Relaxed structures: RbKMg2Bi2

One point defect at a time was put into RbKMg2Bi2: Mg vacancy; Rb vacancy; K-on-Rb antisite. The perfect cell has 24 atoms. Its lattice was held, and the atoms relaxed.

A neutral Mg vacancy in RbKMg2Bi2 (P4mm), 24-atom cell, spin-polarized, relaxed in r2SCAN:
{"group": "Imm2", "cell": {"a": 9.883, "b": 9.883, "c": 17.17}, "sites": [["Bi", "4c", 0.2444, 0.5, 0.5828], ["Bi", "4c", 0.248, 0, 0.5758], ["Bi", "4d", 0, 0.2476, 0.7793], ["Bi", "4d", 0, 0.2548, 0.2721], ["K", "4c", 0.2421, 0, 0.3402], ["K", "4c", 0.2499, 0.5, 0.3495], ["Mg", "2a", 0, 0, 0.677], ["Mg", "2b", 0, 0.5, 0.1743], ["Mg", "2b", 0, 0.5, 0.6809], ["Mg", "8e", 0.2478, 0.2476, 0.6767], ["Rb", "4d", 0, 0.2437, 0.005], ["Rb", "4d", 0, 0.2493, 0.4969]]}

A neutral Mg vacancy in RbKMg2Bi2 (P4mm), 24-atom cell, spin-polarized, relaxed in PBEsol (doubtful):
{"group": "Imm2", "cell": {"a": 9.815, "b": 9.815, "c": 17.018}, "sites": [["Bi", "4c", 0.2472, 0, 0.5825], ["Bi", "4c", 0.2478, 0.5, 0.5738], ["Bi", "4d", 0, 0.2476, 0.272], ["Bi", "4d", 0, 0.2526, 0.7807], ["K", "4c", 0.2433, 0.5, 0.34], ["K", "4c", 0.2491, 0, 0.3497], ["Mg", "2a", 0, 0, 0.1736], ["Mg", "2a", 0, 0, 0.6803], ["Mg", "2b", 0, 0.5, 0.6768], ["Mg", "8e", 0.2475, 0.2527, 0.6768], ["Rb", "4d", 0, 0.2495, 0.4973], ["Rb", "4d", 0, 0.2559, 0.006]]}

A neutral Rb vacancy in RbKMg2Bi2 (P4mm), 24-atom cell, relaxed in r2SCAN:
{"group": "I4mm", "cell": {"a": 9.883, "c": 17.17}, "sites": [["Bi", "2a", 0, 0, 0.2791], ["Bi", "2a", 0, 0, 0.7752], ["Bi", "4b", 0, 0.5, 0.2747], ["Bi", "8c", 0.249, 0.249, 0.077], ["K", "8c", 0.2418, 0.2418, 0.8523], ["Mg", "8d", 0, 0.2453, 0.175], ["Mg", "8d", 0, 0.2486, 0.6753], ["Rb", "2a", 0, 0, 0.4994], ["Rb", "4b", 0, 0.5, 0.4988]]}

A neutral Rb vacancy in RbKMg2Bi2 (P4mm), 24-atom cell, relaxed in PBEsol:
{"group": "I4mm", "cell": {"a": 9.815, "c": 17.018}, "sites": [["Bi", "2a", 0, 0, 0.2808], ["Bi", "2a", 0, 0, 0.777], ["Bi", "4b", 0, 0.5, 0.2761], ["Bi", "8c", 0.2487, 0.2487, 0.0753], ["K", "8c", 0.2424, 0.2424, 0.8516], ["Mg", "8d", 0, 0.2454, 0.1752], ["Mg", "8d", 0, 0.2483, 0.6751], ["Rb", "2a", 0, 0, 0.5007], ["Rb", "4b", 0, 0.5, 0.4999]]}

A neutral K-on-Rb antisite in RbKMg2Bi2 (P4mm), 24-atom cell, relaxed in r2SCAN:
{"group": "I4mm", "cell": {"a": 9.883, "c": 17.17}, "sites": [["Bi", "2a", 0, 0, 0.2766], ["Bi", "2a", 0, 0, 0.7766], ["Bi", "4b", 0, 0.5, 0.2761], ["Bi", "8c", 0.249, 0.249, 0.0774], ["K", "2a", 0, 0, 0.0044], ["K", "8c", 0.2491, 0.2491, 0.8477], ["Mg", "8d", 0, 0.2496, 0.1767], ["Mg", "8d", 0, 0.2507, 0.6763], ["Rb", "2a", 0, 0, 0.499], ["Rb", "4b", 0, 0.5, 0.4987]]}

A neutral K-on-Rb antisite in RbKMg2Bi2 (P4mm), 24-atom cell, relaxed in PBEsol:
{"group": "I4mm", "cell": {"a": 9.815, "c": 17.018}, "sites": [["Bi", "2a", 0, 0, 0.2782], ["Bi", "2a", 0, 0, 0.7779], ["Bi", "4b", 0, 0.5, 0.2776], ["Bi", "8c", 0.249, 0.249, 0.0756], ["K", "2a", 0, 0, 0.0045], ["K", "8c", 0.2491, 0.2491, 0.8475], ["Mg", "8d", 0, 0.2496, 0.1767], ["Mg", "8d", 0, 0.2507, 0.6762], ["Rb", "2a", 0, 0, 0.4999], ["Rb", "4b", 0, 0.5, 0.4997]]}
